Computed properties of Sc2Se3 (R-3m)

Sc2Se3 was built from Bi2Te3 (R-3m) by replacing Te by Se, then replacing Bi by Sc.

How was it computed?
The geometry is from PBE+D3(BJ) (VASP, 450 eV cutoff) under symmetry constraints. Values from the machine-learned potential MACE-MPA-0+D3(BJ) and r2SCAN+rVV10 (VASP) follow a separate relaxation.

Computing times, on virtual CPUs of a shared server
Method | k-points | One run
PBE+D3(BJ) (VASP) | 10×10×10 | 2.6 min on 1 CPU
r2SCAN+rVV10 (VASP) | 10×10×10 | 2.8 min on 8 CPUs
MACE-MPA-0+D3(BJ) | n/a | under 1 s on 1 CPU
One run is the wall time to compute the 5-atom cell from scratch, at fixed geometry with those k-points, plus any analysis of its bands, orbitals and charges, which differs between methods.

In PBE+D3(BJ), the valence edge lies off the points of symmetry and was only roughly located, which at times puts the hole mass 10% or more off.

What does the calculation predict?
Band gap (eV): PBE+D3(BJ) gives 0.99, r2SCAN+rVV10 gives 1.51
Formation energy (eV/atom): PBE+D3(BJ) gives −1.674, MACE-MPA-0+D3(BJ) gives −1.704, r2SCAN+rVV10 gives −1.915
Volume per atom (Å³): PBE+D3(BJ) gives 23.28, MACE-MPA-0+D3(BJ) gives 23.02, r2SCAN+rVV10 gives 24.25
Bulk modulus (GPa): PBE+D3(BJ) gives 39, MACE-MPA-0+D3(BJ) gives 34
Harmonic-mean electron mass (m_e): PBE+D3(BJ) gives 0.532, r2SCAN+rVV10 gives 0.628
Harmonic-mean hole mass (m_e): PBE+D3(BJ) gives 0.68
Shear modulus (GPa): PBE+D3(BJ) gives 24, MACE-MPA-0+D3(BJ) gives 24
Highest TO phonon at Γ (cm⁻¹): PBE+D3(BJ) gives 293, MACE-MPA-0+D3(BJ) gives 289

In PBE+D3(BJ) the gap is indirect; the valence edge is mainly Se p; the conduction edge is mainly Sc d.

What is known of its stability?
At 0 K, PBE+D3(BJ) finds no imaginary vibration at the zone centre.

Where are the atoms?
The crystal is trigonal, R-3m (No. 166, hexagonal axes), with a = 3.821 Å, c = 27.623 Å. Its sites are Se 6c (0, 0, 0.2201), 3a (0, 0, 0); Sc 6c (0, 0, 0.3970). Sc has 6 Se at 2.60 to 2.82 Å.